Relaxed structures: Li8S3O

In Li8S3O, every S atom was replaced by Se or Te. Each began in the structure of Li8S3O, and the atoms and the lattice relaxed within its symmetry.

Li8Se3O (Pm-3m), held on the lattice of Li8S3O, relaxed in PBE (VASP):
{"group": "Pm-3m", "cell": {"a": 5.454}, "sites": [["Li", "8g", 0.273, 0.273, 0.273], ["O", "1b", 0.5, 0.5, 0.5], ["Se", "3d", 0, 0, 0.5]]}
